Hg2MgSeTe2 (Cm)

This crystal was built from Hg2ZnSeTe2 (Cm; itself made from HgTe by substitution) by replacing Zn by Mg.

Method
The geometry is from r2SCAN (our DFT code, 500 eV cutoff) under symmetry constraints. Single-point runs followed with the hybrid HSE06 (our DFT code).

Computing times, on virtual CPUs of a shared AMD EPYC server
Method | k-points | One run
r2SCAN (our DFT code) | 6×6×5 | 2.4 min on 1 CPU
r2SCAN+rVV10 (our DFT code) | 6×6×5 | 71 s on 1 CPU
TASK (GPAW) | 6×6×5 | not given
HSE06 (our DFT code) | 4×4×3 | 67 s on 2 CPUs
HSEsol (VASP) | 4×4×3 | not given
One run is the wall time to compute the 6-atom cell from scratch, at fixed geometry with those k-points, plus any analysis of its bands, orbitals and charges, which differs between methods.

Spin-orbit coupling is left out of the properties listed below, though the crystal holds Hg and Te. For the thermal conductivity, force constants were fitted to randomly displaced supercells, with k-meshes of their own, for the phonons' Boltzmann equation with three-phonon, four-phonon and isotope scattering. The crystal is perfect, ordered and at its 0 K volume, and conduction and scattering by electrons are left out. With r2SCAN or PBEsol, half of about 90 measured crystals came within a fifth and nine in ten within a factor of 2, not counting the softest and most anharmonic, for which no value is given. Heat that tunnels between modes is added, by Wigner's formula. Where a gap was too narrow for Born charges, long-range dipole forces are left out, which in tests changed a value by up to about 10%. A random alloy can conduct several times less than an ordered one, and tens of times less if its masses differ widely. A learned potential lacks long-range dipole forces, and is typically 10 to 25% from DFT.

Properties
Property | r2SCAN | HSE06
Band gap (eV) | 0.44 | 0.82
Formation energy (eV/atom) | −0.516 | n/a
Volume per atom (Å³) | 32.68 | n/a
Mean lattice thermal conductivity at 300 K (W/(m K)) | 0.724 | n/a

In r2SCAN the gap is direct. Local-orbital LDA in the program CP2K disagrees on the band gap, giving 0.00 eV. LDA in the program VASP disagrees on the band gap, giving 0.00 eV.

Stability
At 0 K, r2SCAN finds no imaginary vibration at the zone centre.

Structure
data_Hg2MgSeTe2
_symmetry_space_group_name_H-M 'Cm'
_symmetry_Int_Tables_number 8
_cell_length_a 14.961
_cell_length_b 4.55
_cell_length_c 6.353
_cell_angle_alpha 90
_cell_angle_beta 114.96
_cell_angle_gamma 90
loop_
_atom_site_label
_atom_site_fract_x
_atom_site_fract_y
_atom_site_fract_z
Mg1 0.6781 0 0.6684
Se1 0.8307 0 0.582
Te1 0.5018 0 0.2594
Te2 0.1664 0 0.9085
Hg1 0.992 0 0.9866
Hg2 0.331 0 0.345